Relaxed structures: Sc2ZnAl3

One point defect at a time was put into Sc2ZnAl3: Sc vacancy (next to 10 Al, 2 Sc and 2 Zn); Zn vacancy. The perfect cell has 36 atoms. Its lattice was held, and the atoms relaxed.

A neutral Sc vacancy (next to 10 Al, 2 Sc and 2 Zn) in Sc2ZnAl3 (Pmm2), 36-atom cell, relaxed in r2SCAN:
{"group": "Amm2", "cell": {"a": 9.585, "b": 8.836, "c": 15.253}, "sites": [["Al", "2b", 0.5, 0, 0.1688], ["Al", "2b", 0.5, 0, 0.6698], ["Al", "4c", 0.1594, 0, 0.1698], ["Al", "4c", 0.1663, 0, 0.6683], ["Al", "4e", 0.5, 0.2495, 0.9132], ["Al", "4e", 0.5, 0.2497, 0.5824], ["Al", "8f", 0.1599, 0.2483, 0.913], ["Al", "8f", 0.1609, 0.2491, 0.0822], ["Sc", "2a", 0, 0, 0.4994], ["Sc", "4c", 0.3315, 0, 0.5007], ["Sc", "4c", 0.3315, 0, 0.0007], ["Sc", "4d", 0, 0.2476, 0.7487], ["Sc", "8f", 0.3319, 0.2491, 0.2477], ["Zn", "2b", 0.5, 0, 0.3337], ["Zn", "2b", 0.5, 0, 0.8337], ["Zn", "4c", 0.1792, 0, 0.3341], ["Zn", "4c", 0.1847, 0, 0.8325]]}

A neutral Sc vacancy (next to 10 Al, 2 Sc and 2 Zn) in Sc2ZnAl3 (Pmm2), 36-atom cell, relaxed in PBEsol:
{"group": "Amm2", "cell": {"a": 9.47, "b": 8.808, "c": 15.211}, "sites": [["Al", "2b", 0.5, 0, 0.169], ["Al", "2b", 0.5, 0, 0.6699], ["Al", "4c", 0.16, 0, 0.17], ["Al", "4c", 0.1661, 0, 0.6683], ["Al", "4e", 0.5, 0.2494, 0.9131], ["Al", "4e", 0.5, 0.2498, 0.5824], ["Al", "8f", 0.16, 0.2482, 0.9129], ["Al", "8f", 0.1615, 0.2491, 0.0822], ["Sc", "2a", 0, 0, 0.4992], ["Sc", "4c", 0.3315, 0, 0.5005], ["Sc", "4c", 0.332, 0, 0.0005], ["Sc", "4d", 0, 0.2478, 0.7489], ["Sc", "8f", 0.3319, 0.2491, 0.2479], ["Zn", "2b", 0.5, 0, 0.3337], ["Zn", "2b", 0.5, 0, 0.8337], ["Zn", "4c", 0.1791, 0, 0.3342], ["Zn", "4c", 0.1839, 0, 0.8324]]}

A neutral Zn vacancy in Sc2ZnAl3 (Pmm2), 36-atom cell, relaxed in r2SCAN:
{"group": "Amm2", "cell": {"a": 9.585, "b": 8.836, "c": 15.253}, "sites": [["Al", "2a", 0, 0, 0.1761], ["Al", "2a", 0, 0, 0.6685], ["Al", "4c", 0.3276, 0, 0.1701], ["Al", "4c", 0.3337, 0, 0.6688], ["Al", "4d", 0, 0.2407, 0.4106], ["Al", "4d", 0, 0.247, 0.0817], ["Al", "8f", 0.3248, 0.2482, 0.4125], ["Al", "8f", 0.3335, 0.2494, 0.0821], ["Sc", "2b", 0.5, 0, 0.5012], ["Sc", "2b", 0.5, 0, 0], ["Sc", "4c", 0.1641, 0, 0.0003], ["Sc", "4c", 0.166, 0, 0.5006], ["Sc", "4e", 0.5, 0.2488, 0.7476], ["Sc", "8f", 0.1665, 0.2482, 0.7476], ["Zn", "2a", 0, 0, 0.8354], ["Zn", "4c", 0.3413, 0, 0.8339], ["Zn", "4c", 0.3539, 0, 0.3337]]}

A neutral Zn vacancy in Sc2ZnAl3 (Pmm2), 36-atom cell, relaxed in PBEsol:
{"group": "Amm2", "cell": {"a": 9.47, "b": 8.808, "c": 15.211}, "sites": [["Al", "2a", 0, 0, 0.1782], ["Al", "2a", 0, 0, 0.6685], ["Al", "4c", 0.3277, 0, 0.1702], ["Al", "4c", 0.334, 0, 0.6689], ["Al", "4d", 0, 0.2387, 0.4098], ["Al", "4d", 0, 0.2463, 0.0817], ["Al", "8f", 0.3257, 0.2483, 0.4123], ["Al", "8f", 0.3336, 0.2494, 0.0821], ["Sc", "2b", 0.5, 0, 0.501], ["Sc", "2b", 0.5, 0, 0.9998], ["Sc", "4c", 0.1644, 0, 0.9999], ["Sc", "4c", 0.1663, 0, 0.5005], ["Sc", "4e", 0.5, 0.249, 0.7478], ["Sc", "8f", 0.1669, 0.2477, 0.7477], ["Zn", "2a", 0, 0, 0.8356], ["Zn", "4c", 0.3407, 0, 0.8339], ["Zn", "4c", 0.3531, 0, 0.3336]]}
